Relaxed structures: MgH12TeO9

In MgH12TeO9, every Mg atom was replaced by Zn or Cd. Each began in the structure of MgH12TeO9, and the atoms and the lattice relaxed within its symmetry.

MgH12TeO9 (R3), relaxed in PBEsol (VASP):
{"group": "R3", "cell": {"a": 8.931, "c": 8.533}, "sites": [["H", "9b", 0.0358, 0.5692, 0.8436], ["H", "9b", 0.0711, 0.3554, 0.5455], ["H", "9b", 0.1448, 0.7834, 0.8342], ["H", "9b", 0.1697, 0.4873, 0.4062], ["Mg", "3a", 0, 0, 0.0048], ["O", "9b", 0.0132, 0.195, 0.856], ["O", "9b", 0.1497, 0.675, 0.8139], ["O", "9b", 0.1838, 0.4627, 0.2275], ["Te", "3a", 0, 0, 0.4472]]}

MgH12TeO9 (R3), relaxed in r2SCAN (VASP):
{"group": "R3", "cell": {"a": 8.929, "c": 8.81}, "sites": [["H", "9b", 0.0404, 0.572, 0.8393], ["H", "9b", 0.0742, 0.3569, 0.5497], ["H", "9b", 0.1442, 0.7797, 0.8271], ["H", "9b", 0.1719, 0.4836, 0.4145], ["Mg", "3a", 0, 0, 0.0015], ["O", "9b", 0.0074, 0.1913, 0.8581], ["O", "9b", 0.1464, 0.6742, 0.7994], ["O", "9b", 0.1877, 0.4625, 0.2348], ["Te", "3a", 0, 0, 0.4622]]}

MgH12TeO9 (R3), relaxed in HSE06 (VASP):
{"group": "R3", "cell": {"a": 8.984, "c": 8.963}, "sites": [["H", "9b", 0.0415, 0.5698, 0.8382], ["H", "9b", 0.0748, 0.3585, 0.5497], ["H", "9b", 0.1438, 0.7749, 0.8252], ["H", "9b", 0.1701, 0.4832, 0.4162], ["Mg", "3a", 0, 0, 0.9994], ["O", "9b", 0.0083, 0.1922, 0.8575], ["O", "9b", 0.1452, 0.6706, 0.7971], ["O", "9b", 0.1871, 0.464, 0.2372], ["Te", "3a", 0, 0, 0.4697]]}

ZnH12TeO9 (R3), relaxed in HSE06 (VASP):
{"group": "R3", "cell": {"a": 9.023, "c": 8.915}, "sites": [["H", "9b", 0.0391, 0.568, 0.8391], ["H", "9b", 0.0746, 0.3591, 0.5488], ["H", "9b", 0.143, 0.7745, 0.8267], ["H", "9b", 0.1693, 0.4843, 0.4144], ["O", "9b", 0.0118, 0.1958, 0.8557], ["O", "9b", 0.1444, 0.6695, 0.8016], ["O", "9b", 0.187, 0.4653, 0.2352], ["Te", "3a", 0, 0, 0.4667], ["Zn", "3a", 0, 0, 0.0011]]}

CdH12TeO9 (R3), relaxed in r2SCAN (VASP):
{"group": "R3", "cell": {"a": 9.212, "c": 8.889}, "sites": [["Cd", "3a", 0, 0, 0.005], ["H", "9b", 0.026, 0.5693, 0.8497], ["H", "9b", 0.0656, 0.3504, 0.5355], ["H", "9b", 0.1347, 0.775, 0.8371], ["H", "9b", 0.1623, 0.4801, 0.4034], ["O", "9b", 0.0118, 0.2055, 0.8455], ["O", "9b", 0.1362, 0.6696, 0.825], ["O", "9b", 0.1889, 0.4693, 0.2277], ["Te", "3a", 0, 0, 0.4559]]}

CdH12TeO9 (R3), held on the lattice of MgH12TeO9, relaxed in PBEsol (VASP):
{"group": "R3", "cell": {"a": 8.931, "c": 8.533}, "sites": [["Cd", "3a", 0, 0, 0.0094], ["H", "9b", 0.021, 0.5659, 0.8567], ["H", "9b", 0.0607, 0.345, 0.5298], ["H", "9b", 0.1396, 0.7875, 0.8443], ["H", "9b", 0.1639, 0.4852, 0.3923], ["O", "9b", 0.0163, 0.2068, 0.8417], ["O", "9b", 0.1403, 0.674, 0.8454], ["O", "9b", 0.1836, 0.4659, 0.2195], ["Te", "3a", 0, 0, 0.4338]]}

CdH12TeO9 (R3), held on the lattice of MgH12TeO9, relaxed in HSE06 (VASP):
{"group": "R3", "cell": {"a": 8.987, "c": 8.951}, "sites": [["Cd", "3a", 0, 0, 0.0074], ["H", "9b", 0.0266, 0.573, 0.8526], ["H", "9b", 0.0654, 0.3456, 0.5328], ["H", "9b", 0.1368, 0.7838, 0.837], ["H", "9b", 0.1678, 0.4784, 0.4022], ["O", "9b", 0.0041, 0.1996, 0.843], ["O", "9b", 0.1395, 0.6763, 0.8297], ["O", "9b", 0.1897, 0.4668, 0.2263], ["Te", "3a", 0, 0, 0.4541]]}
